Crystal record: AuInSb2 (P4mm)

This crystal was modelled from AuInSn2 (Cmm2; itself made from In by substitution) by replacing Sn by Sb.

Method
r2SCAN: meta-GGA DFT (our DFT code), gave the structure
HSE06: hybrid DFT (our DFT code), relaxed for itself
PBEsol: plane-wave DFT (our DFT code), relaxed for itself

Computing times, on virtual CPUs of a shared AMD EPYC server
Method | k-points | One run
r2SCAN (our DFT code) | 12×12×5 | 51 s on 1 CPU
r2SCAN (GPAW) | 12×12×5 | not given
PBEsol (our DFT code) | 12×12×5 | 33 s on 1 CPU
r2SCAN+D3(BJ)-ATM (our DFT code) | 12×12×5 | 43 s on 1 CPU
HSE06 (our DFT code) | 10×10×4 | 74 s on 4 CPUs
HISS+SOC (our DFT code) | 10×10×4 | 2.7 min on 12 CPUs
One run is the wall time to compute the 4-atom cell from scratch, at fixed geometry with those k-points, plus any analysis of its bands, orbitals and charges, which differs between methods.

A machine-learned potential finds that this structure, once disturbed, distorts and gains at least 81 meV per atom. The Fermi velocity is from interpolated bands, which at times puts it 10 to 20% too low. HSE06 tends to make a metal's bands too wide and its moments too large, so a GGA is often nearer to measurement. The density of states is a broadened average over interpolated bands, and can be 20% or more from the value at the Fermi level itself.

Structure
The crystal is tetragonal (P4mm). Its primitive cell in POSCAR format:
AuInSb2
1.0
2.4703 -2.4703 0
2.4703 2.4703 0
0 0 7.9608
In Sb Au
1 2 1
Direct
0.5 0.5 0.2153
0.5 0.5 0.7765
0 0 0.5084
0 0 0.9998

Properties
Formation energy (eV/atom): r2SCAN gives 0.181, HSE06 gives 0.145, PBEsol gives 0.081
Volume per atom (Å³): r2SCAN gives 24.29, HSE06 gives 24.37, PBEsol gives 23.42
Density of states at E_F (states/eV per atom): r2SCAN gives 0.47, HSE06 gives 0.35, PBEsol gives 0.47
Highest phonon at Γ (cm⁻¹): HSE06 gives 109
Mean Fermi velocity (10⁵ m/s): r2SCAN gives 9.2, HSE06 gives 10.3, PBEsol gives 9.0

It has no band gap in r2SCAN. It has none in HSE06 or HISS+SOC either. r2SCAN-L in the program VASP has no result, as its relaxation didn't settle in 14 steps.

Stability
At 0 K, HSE06 finds no imaginary vibration at the zone centre, though the machine-learned potential MACE-MPA-0 finds it unstable, with imaginary vibration at the zone centre (down to 45i cm⁻¹). In r2SCAN it is unstable against its elements.